Crystal record: TiSnS4 (Imma)

The starting structure is that of SnS2 (Fd-3m), with half of the Sn replaced by Ti in one ordered arrangement.

We optimised the atoms and lattice with plane-wave PBEsol in VASP, keeping the symmetry. For comparison we relaxed it with the machine-learned potential PET-OMAD-S.

Computing times, on virtual CPUs of a shared server
Method | k-points | One run
PBEsol (VASP) | 5×5×5 | 3.8 min on 2 CPUs
PET-OMAD-S | n/a | under 1 s on 1 CPU
One run is the wall time to compute the 12-atom cell from scratch, at fixed geometry with those k-points, plus any analysis of its bands, orbitals and charges, which differs between methods.

The formation energy's elemental references include the S8 molecule.

data_TiSnS4
_symmetry_space_group_name_H-M 'Imma'
_symmetry_Int_Tables_number 74
_cell_length_a 6.853
_cell_length_b 7.304
_cell_length_c 10.158
_cell_angle_alpha 90
_cell_angle_beta 90
_cell_angle_gamma 90
loop_
_atom_site_label
_atom_site_fract_x
_atom_site_fract_y
_atom_site_fract_z
S1 0 0.0168 0.2438
S2 0.2417 0.25 0.0073
Ti1 0.25 0.25 0.25
Sn1 0 0 0.5

Ti has 6 S at 2.42 to 2.47 Å; Sn has 6 S at 2.54 to 2.61 Å.

Formation energy (eV/atom): PBEsol gives −0.818, PET-OMAD-S gives −0.837
Volume per atom (Å³): PBEsol gives 21.19, PET-OMAD-S gives 21.05
Bulk modulus (GPa): PET-OMAD-S gives 42
Highest TO phonon at Γ (cm⁻¹): PBEsol gives 356, PET-OMAD-S gives 349

It has no band gap in PBEsol.

At 0 K, PBEsol finds it unstable, with imaginary vibration at the zone centre (down to 153i cm⁻¹).